Relaxed structures: WMo3S8

One point defect at a time was put into WMo3S8: Mo vacancy (site 2 of 3); Mo vacancy (site 3 of 3); W-on-Mo antisite (site 3 of 3). The perfect cell has 24 atoms. Its lattice was held, and the atoms relaxed.

A neutral Mo vacancy (site 2 of 3) in WMo3S8 (Pmm2), 24-atom cell, spin-polarized, relaxed in PBE+D3(BJ) (VASP):
{"group": "Amm2", "cell": {"a": 12.089, "b": 6.298, "c": 10.914}, "sites": [["Mo", "2a", 0, 0, 0.8382], ["Mo", "2b", 0.5, 0, 0.1665], ["Mo", "2b", 0.5, 0, 0.6665], ["Mo", "4e", 0.5, 0.2499, 0.9165], ["S", "4c", 0.1272, 0, 0.6669], ["S", "4c", 0.1283, 0, 0.1666], ["S", "4c", 0.3705, 0, 0.8331], ["S", "4c", 0.3706, 0, 0.3332], ["S", "8f", 0.1288, 0.2494, 0.9173], ["S", "8f", 0.3705, 0.25, 0.0831], ["W", "4d", 0, 0.2436, 0.0802]]}

A neutral Mo vacancy (site 3 of 3) in WMo3S8 (Pmm2), 24-atom cell, spin-polarized, relaxed in PBE+D3(BJ) (VASP):
{"group": "Amm2", "cell": {"a": 12.089, "b": 6.298, "c": 10.914}, "sites": [["Mo", "2b", 0.5, 0, 0.164], ["Mo", "4d", 0, 0.25, 0.0838], ["Mo", "4e", 0.5, 0.246, 0.918], ["S", "4c", 0.1299, 0, 0.6667], ["S", "4c", 0.13, 0, 0.1666], ["S", "4c", 0.3718, 0, 0.3333], ["S", "4c", 0.3727, 0, 0.8334], ["S", "8f", 0.1299, 0.2499, 0.9167], ["S", "8f", 0.3726, 0.25, 0.0833], ["W", "2a", 0, 0, 0.3329], ["W", "2a", 0, 0, 0.8329]]}
